BaLa2Hg3 (P4/mmm)

This crystal was built from CaLa2Zn3 (P4/mmm) by replacing Zn by Hg, then replacing Ca by Ba.

We optimised the atoms and lattice with plane-wave r2SCAN in our DFT code, keeping the symmetry. For comparison we relaxed it with the hybrid HSE06 (our DFT code), PBEsol (our DFT code) and the machine-learned potential PET-OMAD-S.

Computing times, on virtual CPUs of a shared Intel Xeon server
Method | k-points | One run
r2SCAN (our DFT code) | 9×9×3 | 61 s on 1 CPU
r2SCAN (VASP) | 9×9×3 | not given
PBEsol (our DFT code) | 9×9×3 | 44 s on 1 CPU
r2SCAN+D3(BJ) (our DFT code) | 9×9×3 | 61 s on 1 CPU
HSEsol (our DFT code) | 7×7×3 | 62 s on 4 CPUs
HSE06 (our DFT code) | 7×7×3 | 64 s on 4 CPUs
PET-OMAD-S | n/a | under 1 s on 1 CPU
One run is the wall time to compute the 6-atom cell from scratch, at fixed geometry with those k-points, plus any analysis of its bands, orbitals and charges, which differs between methods.

HSE06 tends to make a metal's bands too wide and its moments too large, so a GGA is often nearer to measurement. The density of states is a broadened average over interpolated bands, and can be 20% or more from the value at the Fermi level itself.

{"space_group": "P4/mmm (No. 123)", "abc_angstrom": [3.972, 3.972, 12.032], "angles": [90, 90, 90], "sites": [["Ba", "1a", 0, 0, 0], ["Hg", "1d", 0.5, 0.5, 0.5], ["Hg", "2h", 0.5, 0.5, 0.1921], ["La", "2g", 0, 0, 0.3412]]}

Formation energy (eV/atom): r2SCAN gives −0.584, HSE06 gives −0.577, PBEsol gives −0.553, PET-OMAD-S gives −0.619
Volume per atom (Å³): r2SCAN gives 31.64, HSE06 gives 32.02, PBEsol gives 30.18, PET-OMAD-S gives 30.14
Bulk modulus (GPa): HSE06 gives 41, PBEsol gives 45, PET-OMAD-S gives 44
Density of states at E_F (states/eV per atom): r2SCAN gives 0.93, HSE06 gives 0.79, PBEsol gives 1.05
Shear modulus (GPa): HSE06 gives 21, PBEsol gives 18, PET-OMAD-S gives 12
Debye temperature from elasticity (K): HSE06 gives 161, PBEsol gives 149, PET-OMAD-S gives 124
Highest phonon at Γ (cm⁻¹): r2SCAN gives 89, HSE06 gives 93, PBEsol gives 92, PET-OMAD-S gives 90

It has no band gap in r2SCAN. It has none in HSEsol or HSE06 either.

At 0 K, r2SCAN finds no imaginary vibration at the zone centre.